Relaxed structures: PdNiAl3

Films of PdNiAl3 with (11-20) faces were cut to different thicknesses. Each has the bulk's composition, and bare surfaces. The in-plane lattice was held at the bulk's, and all atoms relaxed.

The (11-20) surface of PdNiAl3 (P3m1), 4.1 Å film, relaxed in LDA (VASP):
10
Lattice="5.0016 0 0 0 7.0441 0 0 0 15.0335" pbc="T T F"
Al 0.052 3.586 6.434
Pd 4.235 1.155 6.467
Al 1.741 1.092 6.58
Al 3.225 5.881 6.56
Ni 0.75 5.896 6.656
Ni 0.75 2.374 8.378
Al 3.225 2.359 8.474
Al 1.741 4.614 8.453
Al 0.052 0.064 8.599
Pd 4.235 4.677 8.566

The (11-20) surface of PdNiAl3 (P3m1), 6.1 Å film, relaxed in LDA (VASP):
15
Lattice="5.0016 0 0 0 7.0441 0 0 0 17.0669" pbc="T T F"
Al 0.135 3.552 6.455
Al 3.195 5.895 6.51
Al 1.736 1.096 6.566
Pd 4.239 1.18 6.552
Ni 0.735 5.871 6.614
Al 0.086 0.012 8.533
Ni 0.753 2.389 8.533
Al 3.183 2.351 8.533
Al 1.717 4.71 8.533
Pd 4.189 4.659 8.533
Al 1.736 1.096 10.501
Pd 4.239 1.18 10.515
Ni 0.735 5.871 10.453
Al 0.135 3.552 10.612
Al 3.195 5.895 10.557

The (11-20) surface of PdNiAl3 (P3m1), 8.1 Å film, relaxed in LDA (VASP):
20
Lattice="5.0016 0 0 0 7.0441 0 0 0 19.1004" pbc="T T F"
Al 1.739 1.083 6.538
Pd 4.25 1.176 6.541
Al 0.136 3.558 6.461
Al 3.202 5.885 6.5
Ni 0.731 5.867 6.616
Al 0.113 0.004 8.542
Ni 0.746 2.372 8.532
Al 3.173 2.355 8.484
Al 1.722 4.716 8.53
Pd 4.195 4.683 8.579
Pd 4.195 1.161 10.522
Al 1.722 1.194 10.57
Al 0.113 3.526 10.558
Ni 0.746 5.894 10.569
Al 3.173 5.877 10.616
Ni 0.731 2.345 12.485
Al 0.136 0.036 12.639
Al 3.202 2.363 12.6
Al 1.739 4.605 12.563
Pd 4.25 4.698 12.56
